Relaxed structures: CdHgSeTe

In CdHgSeTe, one Hg atom in 9 (site 2 of 3) was replaced by Cu, Zn or Ga. All runs used one cell of 36 atoms, in which the atoms and the lattice relaxed.

CdHgSeTe (P1), relaxed in r2SCAN+D3(BJ)-ATM:
36
Lattice="2.0559 -4.4987 -8.7402 -9.7085 -6.7453 0.0121 -7.6537 2.2483 -8.7264" pbc="T T T"
Hg -5.563 -2.251 -17.371
Hg -9.03 -4.5 -15.986
Cd -12.861 -6.746 -14.597
Te -11.231 -4.497 -14.225
Hg -6.526 -2.249 -13.151
Se -14.787 -6.746 -12.757
Se -5.079 -4.498 -12.769
Cd -10.225 -8.995 -11.626
Cd -10.226 -4.498 -11.626
Te -8.599 -6.747 -11.259
Te -8.6 -2.249 -11.258
Cd -13.97 -6.746 -10.204
Cd -4.261 -4.498 -10.217
Te -2.617 -6.747 -9.802
Te -12.326 -4.497 -9.789
Te -2.618 -2.249 -9.802
Hg -7.618 -6.747 -8.632
Hg -7.618 -2.25 -8.632
Se -6.162 -8.996 -8.345
Se -6.162 -4.498 -8.345
Se -6.163 -0.001 -8.344
Hg -1.377 -2.251 -7.259
Hg -11.086 -4.499 -7.246
Se -9.627 -6.747 -6.879
Se 0.082 -4.499 -6.892
Se -9.627 -2.25 -6.879
Cd -5.208 -4.497 -5.87
Cd -5.208 0.001 -5.869
Te -13.287 -4.496 -5.486
Te -3.578 -2.248 -5.498
Hg -8.581 -6.745 -4.412
Hg -8.581 -2.248 -4.411
Se -7.134 -4.497 -4.03
Cd -2.572 -2.249 -2.899
Te -10.655 -6.745 -2.519
Cd -6.317 -4.497 -1.477

CdHgSeTe (started in P1), relaxed in HSE06:
{"group": "Cm", "cell": {"a": 19.565, "b": 4.505, "c": 9.022, "beta": 103.36}, "sites": [["Cd", "2a", 0.1675, 0.5, 0.3321], ["Cd", "2a", 0.3394, 0, 0.6719], ["Cd", "2a", 0.343, 0, 0.1695], ["Hg", "2a", 0.1592, 0.5, 0.8307], ["Hg", "2a", 0.496, 0.5, 0.507], ["Hg", "2a", 0.497, 0.5, 0.9898], ["Se", "2a", 0.0793, 0, 0.7895], ["Se", "2a", 0.4168, 0, 0.4621], ["Se", "2a", 0.4187, 0, 0.9558], ["Te", "2a", 0.0792, 0, 0.29], ["Te", "2a", 0.2507, 0.5, 0.6296], ["Te", "2a", 0.2531, 0.5, 0.1219]]}

Cu substituting for Hg (site 2 of 3) in CdHgSeTe (P1), 1 in 9, relaxed in r2SCAN:
36
Lattice="2.0592 -4.4866 -8.7207 -9.6883 -6.7015 0.0074 -7.6451 2.2382 -8.7" pbc="T T T"
Hg -5.631 -2.275 -17.264
Hg -8.986 -4.393 -15.915
Se -7.466 -2.252 -15.335
Cd -12.91 -6.742 -14.526
Te -11.244 -4.494 -14.191
Cu -6.448 -2.24 -13.129
Se -5.176 -4.293 -12.767
Se -14.871 -6.896 -12.734
Cd -10.211 -8.952 -11.598
Cd -10.152 -4.42 -11.616
Te -8.409 -2.236 -11.425
Te -8.567 -6.708 -11.251
Cd -4.269 -4.465 -10.254
Cd -13.96 -6.728 -10.219
Te -2.586 -6.702 -9.775
Te -12.284 -4.474 -9.796
Te -2.588 -2.249 -9.73
Hg -7.676 -2.227 -8.745
Hg -7.588 -6.695 -8.613
Se -6.163 -8.966 -8.324
Se -6.148 -4.451 -8.341
Se -6.16 -0.005 -8.329
Hg -11.047 -4.488 -7.239
Hg -1.322 -2.333 -7.178
Se -9.61 -2.216 -6.9
Se -9.594 -6.727 -6.842
Cd -5.218 -4.466 -5.85
Cd -5.271 0.015 -5.827
Te -13.263 -4.466 -5.482
Te -3.59 -2.216 -5.469
Hg -8.511 -6.791 -4.365
Hg -8.529 -2.134 -4.429
Se -7.153 -4.46 -4.016
Cd -2.524 -2.305 -2.883
Te -10.635 -6.711 -2.491
Cd -6.308 -4.463 -1.466

Cu substituting for Hg (site 2 of 3) in CdHgSeTe (P1), 1 in 9, relaxed in PBEsol:
36
Lattice="2.035 -4.4345 -8.6405 -9.6314 -6.6141 -0.0112 -7.6174 2.21 -8.6336" pbc="T T T"
Hg -5.621 -2.248 -17.111
Hg -8.946 -4.354 -15.783
Se -7.45 -2.226 -15.205
Cd -12.868 -6.66 -14.416
Te -11.199 -4.442 -14.088
Cu -6.451 -2.216 -13.022
Se -5.18 -4.232 -12.664
Se -14.82 -6.817 -12.648
Cd -10.185 -8.843 -11.518
Cd -10.127 -4.366 -11.534
Te -8.382 -2.21 -11.339
Te -8.541 -6.625 -11.164
Cd -13.891 -6.647 -10.167
Cd -4.252 -4.409 -10.184
Te -2.582 -6.617 -9.684
Te -12.23 -4.421 -9.726
Te -2.585 -2.223 -9.637
Hg -7.627 -2.201 -8.674
Hg -7.555 -6.616 -8.55
Se -6.131 -8.855 -8.267
Se -6.118 -4.397 -8.286
Se -6.132 -0.004 -8.27
Hg -10.99 -4.425 -7.194
Hg -1.316 -2.293 -7.11
Se -9.557 -2.188 -6.854
Se -9.545 -6.636 -6.798
Cd -5.192 -4.411 -5.813
Cd -5.261 0.015 -5.78
Te -13.195 -4.407 -5.46
Te -3.576 -2.184 -5.429
Hg -8.492 -2.119 -4.4
Hg -8.48 -6.696 -4.34
Se -7.111 -4.404 -3.994
Cd -2.528 -2.277 -2.863
Te -10.583 -6.624 -2.484
Cd -6.262 -4.404 -1.47

Cu substituting for Hg (site 2 of 3) in CdHgSeTe (P1), 1 in 9, relaxed in HSE06:
36
Lattice="2.0592 -4.4665 -8.7073 -9.7263 -6.7081 0.0171 -7.6703 2.2463 -8.702" pbc="T T T"
Hg -5.64 -2.234 -17.256
Hg -9.018 -4.378 -15.904
Se -7.517 -2.223 -15.374
Cd -12.955 -6.71 -14.498
Te -11.269 -4.472 -14.179
Cu -6.484 -2.227 -13.135
Se -5.2 -4.311 -12.751
Se -14.929 -6.848 -12.723
Cd -10.257 -8.94 -11.576
Cd -10.195 -4.399 -11.592
Te -8.45 -2.224 -11.393
Te -8.609 -6.695 -11.235
Cd -14.019 -6.713 -10.209
Cd -4.288 -4.456 -10.241
Te -2.596 -6.687 -9.756
Te -12.331 -4.469 -9.775
Te -2.608 -2.232 -9.728
Hg -7.689 -2.223 -8.719
Hg -7.634 -6.69 -8.601
Se -6.19 -8.945 -8.302
Se -6.18 -4.451 -8.33
Se -6.189 0.006 -8.326
Hg -11.098 -4.468 -7.22
Hg -1.338 -2.309 -7.186
Se -9.644 -2.213 -6.89
Se -9.646 -6.713 -6.838
Cd -5.233 -4.461 -5.839
Cd -5.288 0.014 -5.819
Te -13.316 -4.468 -5.472
Te -3.594 -2.212 -5.466
Hg -8.558 -6.779 -4.368
Hg -8.562 -2.152 -4.416
Se -7.182 -4.463 -4.009
Cd -2.53 -2.299 -2.876
Te -10.671 -6.712 -2.483
Cd -6.325 -4.465 -1.457

Zn substituting for Hg (site 2 of 3) in CdHgSeTe (P1), 1 in 9, relaxed in r2SCAN:
36
Lattice="2.0648 -4.495 -8.7402 -9.7177 -6.7414 0.0207 -7.6538 2.2478 -8.7193" pbc="T T T"
Hg -5.58 -2.253 -17.287
Hg -9.04 -4.472 -15.941
Se -7.516 -2.253 -15.435
Cd -12.904 -6.774 -14.551
Te -11.268 -4.508 -14.207
Zn -6.479 -2.249 -13.176
Se -14.889 -6.893 -12.76
Se -5.173 -4.349 -12.798
Cd -10.218 -8.991 -11.603
Cd -10.182 -4.459 -11.63
Te -8.472 -2.246 -11.394
Te -8.587 -6.736 -11.252
Cd -4.262 -4.469 -10.26
Cd -13.976 -6.777 -10.221
Te -2.594 -6.72 -9.8
Te -12.324 -4.505 -9.822
Te -2.578 -2.257 -9.753
Hg -7.617 -2.242 -8.719
Hg -7.595 -6.744 -8.618
Se -6.15 -4.487 -8.357
Se -6.152 -8.998 -8.331
Se -6.153 0 -8.347
Hg -11.097 -4.504 -7.265
Hg -1.36 -2.266 -7.176
Se -9.614 -6.743 -6.859
Se -9.62 -2.241 -6.935
Cd -5.229 -4.489 -5.863
Cd -5.251 0.03 -5.848
Te -13.278 -4.496 -5.47
Te -3.612 -2.228 -5.469
Hg -8.616 -2.208 -4.451
Hg -8.602 -6.772 -4.369
Se -7.164 -4.483 -4.023
Cd -2.537 -2.283 -2.889
Te -10.661 -6.749 -2.456
Cd -6.311 -4.483 -1.471

Zn substituting for Hg (site 2 of 3) in CdHgSeTe (P1), 1 in 9, relaxed in PBEsol:
36
Lattice="2.049 -4.4371 -8.66 -9.6762 -6.6551 0.013 -7.6278 2.2188 -8.647" pbc="T T T"
Hg -5.563 -2.221 -17.148
Hg -8.996 -4.416 -15.804
Se -7.495 -2.223 -15.314
Cd -12.865 -6.686 -14.427
Te -11.225 -4.453 -14.095
Zn -6.475 -2.22 -13.062
Se -14.836 -6.8 -12.654
Se -5.161 -4.298 -12.682
Cd -10.203 -8.877 -11.511
Cd -10.165 -4.402 -11.536
Te -8.455 -2.218 -11.291
Te -8.569 -6.652 -11.164
Cd -4.252 -4.413 -10.17
Cd -13.923 -6.69 -10.141
Te -2.588 -6.633 -9.707
Te -12.277 -4.449 -9.735
Te -2.576 -2.229 -9.662
Hg -7.578 -6.658 -8.555
Hg -7.587 -2.216 -8.637
Se -6.13 -8.879 -8.264
Se -6.129 -4.433 -8.286
Se -6.131 0 -8.278
Hg -11.04 -4.443 -7.205
Hg -1.349 -2.234 -7.115
Se -9.579 -2.213 -6.872
Se -9.576 -6.655 -6.804
Cd -5.21 -4.433 -5.812
Cd -5.237 0.03 -5.795
Te -13.225 -4.438 -5.44
Te -3.597 -2.198 -5.43
Hg -8.568 -2.182 -4.406
Hg -8.562 -6.685 -4.335
Se -7.132 -4.428 -3.989
Cd -2.544 -2.253 -2.868
Te -10.626 -6.661 -2.449
Cd -6.28 -4.425 -1.462

Zn substituting for Hg (site 2 of 3) in CdHgSeTe (P1), 1 in 9, relaxed in HSE06:
36
Lattice="2.0683 -4.4854 -8.7442 -9.7447 -6.729 0.0193 -7.6763 2.2435 -8.7258" pbc="T T T"
Hg -5.59 -2.244 -17.314
Hg -9.063 -4.467 -15.956
Se -7.544 -2.246 -15.474
Cd -12.938 -6.755 -14.558
Te -11.289 -4.498 -14.219
Zn -6.513 -2.244 -13.189
Se -14.932 -6.861 -12.767
Se -5.188 -4.358 -12.801
Cd -10.249 -8.974 -11.613
Cd -10.218 -4.453 -11.637
Te -8.507 -2.241 -11.382
Te -8.612 -6.723 -11.262
Cd -4.275 -4.463 -10.256
Cd -14.017 -6.759 -10.222
Te -2.599 -6.708 -9.802
Te -12.353 -4.496 -9.818
Te -2.587 -2.251 -9.765
Hg -7.639 -2.239 -8.712
Hg -7.625 -6.729 -8.632
Se -6.176 -4.48 -8.357
Se -6.177 -8.976 -8.334
Se -6.178 0 -8.349
Hg -11.133 -4.491 -7.262
Hg -1.369 -2.258 -7.195
Se -9.647 -6.73 -6.872
Se -9.648 -2.238 -6.931
Cd -5.239 -4.482 -5.863
Cd -5.262 0.023 -5.848
Te -13.317 -4.488 -5.476
Te -3.611 -2.227 -5.477
Hg -8.631 -6.756 -4.386
Hg -8.635 -2.213 -4.447
Se -7.186 -4.479 -4.025
Cd -2.547 -2.274 -2.892
Te -10.687 -6.735 -2.467
Cd -6.326 -4.476 -1.467

Ga substituting for Hg (site 2 of 3) in CdHgSeTe (P1), 1 in 9, relaxed in r2SCAN:
36
Lattice="2.0715 -4.5414 -8.7208 -9.7279 -6.8115 0.0258 -7.659 2.2736 -8.6966" pbc="T T T"
Hg -5.531 -2.25 -17.253
Hg -9.033 -4.571 -15.876
Se -7.513 -2.264 -15.373
Cd -12.91 -6.875 -14.515
Te -11.32 -4.565 -14.187
Ga -6.505 -2.268 -13.129
Se -5.222 -4.353 -12.774
Se -14.938 -7.006 -12.715
Cd -10.234 -9.076 -11.566
Cd -10.207 -4.536 -11.625
Te -8.503 -2.267 -11.357
Te -8.606 -6.805 -11.253
Cd -13.951 -6.87 -10.163
Cd -4.242 -4.497 -10.225
Te -2.605 -6.774 -9.78
Te -12.353 -4.553 -9.811
Te -2.572 -2.289 -9.703
Hg -7.613 -6.833 -8.616
Hg -7.525 -2.275 -8.627
Se -6.156 -4.561 -8.361
Se -6.154 -9.082 -8.317
Se -6.157 0.018 -8.339
Hg -11.053 -4.563 -7.266
Hg -1.345 -2.217 -7.094
Se -9.622 -2.271 -6.959
Se -9.599 -6.804 -6.828
Cd -5.236 -4.544 -5.863
Cd -5.25 0.07 -5.837
Te -13.283 -4.539 -5.466
Te -3.669 -2.242 -5.464
Hg -8.617 -2.304 -4.473
Hg -8.595 -6.78 -4.325
Se -7.148 -4.525 -3.996
Cd -2.559 -2.279 -2.901
Te -10.703 -6.816 -2.439
Cd -6.288 -4.52 -1.446

Ga substituting for Hg (site 2 of 3) in CdHgSeTe (P1), 1 in 9, relaxed in PBEsol:
36
Lattice="2.0368 -4.5021 -8.6337 -9.6367 -6.7507 0.0076 -7.6008 2.2497 -8.6242" pbc="T T T"
Hg -15.124 -8.989 -17.084
Hg -8.973 -4.53 -15.761
Se -7.492 -2.251 -15.261
Cd -12.808 -6.81 -14.386
Te -11.228 -4.527 -14.075
Ga -6.469 -2.253 -13.016
Se -14.822 -6.914 -12.609
Se -5.19 -4.35 -12.644
Cd -10.138 -9.002 -11.486
Cd -10.125 -4.505 -11.54
Te -8.463 -2.253 -11.247
Te -8.547 -6.748 -11.148
Cd -13.84 -6.805 -10.082
Cd -4.217 -4.466 -10.118
Te -2.592 -6.72 -9.699
Te -12.252 -4.515 -9.74
Te -2.565 -2.269 -9.637
Hg -7.468 -2.259 -8.572
Hg -7.53 -6.764 -8.543
Se -6.112 -4.518 -8.267
Se -6.117 0.007 -8.252
Se -6.112 -8.998 -8.235
Hg -10.979 -4.522 -7.222
Hg -1.352 -2.205 -7.069
Se -9.553 -2.258 -6.901
Se -9.537 -6.744 -6.79
Cd -5.19 -4.502 -5.792
Cd -5.203 0.059 -5.778
Te -13.171 -4.5 -5.434
Te -3.633 -2.224 -5.423
Hg -8.545 -2.273 -4.439
Hg -8.53 -6.726 -4.316
Se -7.103 -4.486 -3.959
Cd -2.527 -2.251 -2.891
Te -10.602 -6.755 -2.429
Cd -6.232 -4.48 -1.437

Ga substituting for Hg (site 2 of 3) in CdHgSeTe (P1), 1 in 9, relaxed in r2SCAN+D3(BJ)-ATM:
36
Lattice="2.0616 -4.5262 -8.6767 -9.6766 -6.7892 0.0272 -7.6153 2.2632 -8.6495" pbc="T T T"
Hg -5.51 -2.244 -17.172
Hg -8.97 -4.553 -15.78
Se -7.476 -2.26 -15.294
Cd -12.838 -6.855 -14.447
Te -11.258 -4.554 -14.114
Ga -6.471 -2.267 -13.057
Se -14.854 -6.989 -12.652
Se -5.184 -4.342 -12.711
Cd -10.159 -4.527 -11.556
Cd -10.184 -9.048 -11.505
Te -8.463 -2.266 -11.297
Te -8.561 -6.787 -11.206
Cd -4.218 -4.487 -10.171
Cd -13.875 -6.849 -10.111
Te -2.589 -6.751 -9.717
Te -12.291 -4.541 -9.747
Te -2.561 -2.284 -9.647
Hg -7.59 -6.813 -8.577
Hg -7.484 -2.268 -8.583
Se -6.131 -9.051 -8.28
Se -6.132 -4.551 -8.323
Se -6.13 0.018 -8.302
Hg -10.977 -4.551 -7.218
Hg -1.331 -2.205 -7.053
Se -9.567 -2.264 -6.915
Se -9.545 -6.781 -6.775
Cd -5.207 -4.531 -5.841
Cd -5.216 0.068 -5.816
Te -13.209 -4.525 -5.442
Te -3.653 -2.237 -5.439
Hg -8.54 -2.277 -4.441
Hg -8.512 -6.77 -4.282
Se -7.105 -4.504 -3.976
Cd -2.55 -2.273 -2.883
Te -10.649 -6.795 -2.436
Cd -6.255 -4.501 -1.435

Ga substituting for Hg (site 2 of 3) in CdHgSeTe (P1), 1 in 9, relaxed in HSE06:
36
Lattice="2.0585 -4.521 -8.758 -9.756 -6.7789 0.0038 -7.7001 2.2616 -8.754" pbc="T T T"
Hg -5.586 -2.245 -17.342
Hg -9.106 -4.549 -16.011
Se -7.564 -2.256 -15.461
Cd -12.972 -6.837 -14.609
Te -11.357 -4.542 -14.276
Ga -6.545 -2.257 -13.211
Se -15.007 -6.957 -12.804
Se -5.26 -4.346 -12.837
Cd -10.279 -9.037 -11.654
Cd -10.254 -4.516 -11.712
Te -8.537 -2.257 -11.413
Te -8.645 -6.774 -11.294
Cd -4.282 -4.481 -10.278
Cd -14.02 -6.831 -10.242
Te -12.395 -4.531 -9.887
Te -2.623 -6.748 -9.845
Te -2.597 -2.278 -9.773
Hg -7.651 -6.792 -8.658
Hg -7.596 -2.265 -8.685
Se -6.187 -9.038 -8.357
Se -6.189 -4.53 -8.394
Se -6.192 0.009 -8.376
Hg -11.126 -4.534 -7.342
Hg -1.381 -2.219 -7.182
Se -9.666 -2.262 -6.992
Se -9.656 -6.774 -6.889
Cd -5.26 -4.522 -5.89
Cd -5.273 0.06 -5.871
Te -13.325 -4.519 -5.514
Te -3.664 -2.235 -5.497
Hg -8.686 -2.311 -4.508
Hg -8.677 -6.731 -4.4
Se -7.184 -4.512 -4.026
Cd -2.563 -2.265 -2.931
Te -10.721 -6.784 -2.457
Cd -6.316 -4.503 -1.471
